Computed properties of Hf5Se6Te4 (P3m1)

The starting structure is that of HfSe2 (P-3m1), with 2/5 of the Se replaced by Te in one ordered arrangement.

Method
The geometry is from PBE+D3(BJ) (VASP, 450 eV cutoff) under symmetry constraints. Single-point runs followed with r2SCAN+rVV10 (VASP).

Computing times, on virtual CPUs of a shared server
Method | k-points | One run
PBE+D3(BJ) (VASP) | 9×9×1 | 3.6 min on 1 CPU
r2SCAN+rVV10 (VASP) | 9×9×1 | 26 min on 4 CPUs
One run is the wall time to compute the 15-atom cell from scratch, at fixed geometry with those k-points, plus any analysis of its bands, orbitals and charges, which differs between methods.

The density of states is a broadened average over interpolated bands, and can be 20% or more from the value at the Fermi level itself.

Structure
data_Hf5Se6Te4
_symmetry_space_group_name_H-M 'P3m1'
_symmetry_Int_Tables_number 156
_cell_length_a 3.77
_cell_length_b 3.77
_cell_length_c 31.598
_cell_angle_alpha 90
_cell_angle_beta 90
_cell_angle_gamma 120
loop_
_atom_site_label
_atom_site_fract_x
_atom_site_fract_y
_atom_site_fract_z
Se1 0 0 0.1512
Se2 0.6667 0.3333 0.0591
Se3 0.6667 0.3333 0.2501
Se4 0 0 0.5449
Se5 0.6667 0.3333 0.4528
Se6 0.6667 0.3333 0.6439
Te1 0 0 0.3453
Te2 0 0 0.7382
Te3 0 0 0.9516
Te4 0.6667 0.3333 0.8552
Hf1 0.3333 0.6667 0.0112
Hf2 0.3333 0.6667 0.2006
Hf3 0.3333 0.6667 0.4049
Hf4 0.3333 0.6667 0.5943
Hf5 0.3333 0.6667 0.7968

Properties
Formation energy (eV/atom): PBE+D3(BJ) gives −1.121
Bulk modulus (GPa): PBE+D3(BJ) gives 33
Density of states within 0.4 eV of E_F (states/eV per atom): PBE+D3(BJ) gives 0.22, r2SCAN+rVV10 gives 0.17
Shear modulus (GPa): PBE+D3(BJ) gives 24